Orthorhombic CsRbTe2 from first principles

CsRbTe2 was built from CsTe (Pbam) by replacing 50% of the Cs by Rb in an ordered pattern.

r2SCAN: meta-GGA DFT (our DFT code), gave the structure
HSE06: hybrid DFT (VASP), at the r2SCAN geometry
PBEsol: plane-wave DFT (our DFT code), relaxed for itself
PET-OMAD-S: machine-learned potential, relaxed for itself

Computing times, on virtual CPUs of a shared AMD EPYC server
Method | k-points | One run
r2SCAN (our DFT code) | 5×3×6 | 2.3 min on 1 CPU
PBEsol (our DFT code) | 5×3×6 | 1.9 min on 1 CPU
LAK (VASP) | 5×3×6 | not given
SCAN+rVV10 (VASP) | 5×3×6 | not given
HSE06 (VASP) | 3×2×3 | not given
DD-r2SCANH (VASP) | 3×2×3 | not given
PET-OMAD-S | n/a | under 1 s on 1 CPU
One run is the wall time to compute the 8-atom cell from scratch, at fixed geometry with those k-points, plus any analysis of its bands, orbitals and charges, which differs between methods. One run of DD-r2SCANH (VASP) leaves out the run for its permittivity.

Spin-orbit coupling is left out of the properties listed below, though the crystal holds Te.

The crystal is orthorhombic (Pmc21). Its primitive cell in extended XYZ format, in Å:
8
Lattice="6.1077 0 0 0 11.4103 0 0 0 4.9863" pbc="T T T"
Te 0.955 4.569 2.493
Te 5.392 6.839 2.493
Te 3.769 1.134 2.493
Te 2.099 10.274 2.493
Rb 1.05 1.547 0
Rb 2.004 7.252 0
Cs 5.026 9.866 0
Cs 4.135 4.16 0

At 0 K, r2SCAN finds no imaginary vibration at the zone centre, though PBEsol finds a vibration that is very soft or unstable. Its r2SCAN energy of mixing from CsTe and RbTe in the Pbam structure is +8 meV/atom.

Property | Method and value
Band gap (eV) | r2SCAN gives 1.27, HSE06 gives 1.74, PBEsol gives 0.98
Formation energy (eV/atom) | r2SCAN gives −1.049, PBEsol gives −0.839, PET-OMAD-S gives −0.835
Volume per atom (Å³) | r2SCAN gives 43.44, PBEsol gives 40.49, PET-OMAD-S gives 40.38
Mean static permittivity | r2SCAN gives 8.4
Bulk modulus (GPa) | PBEsol gives 14, PET-OMAD-S gives 14
Harmonic-mean electron mass (m_e) | r2SCAN gives 1.070, PBEsol gives 0.878

In r2SCAN the gap is indirect; the valence edge is mainly Te p; the conduction edge is mainly Te p. The hybrid DD-r2SCANH in the program VASP disagrees on the band gap, giving 2.31 eV.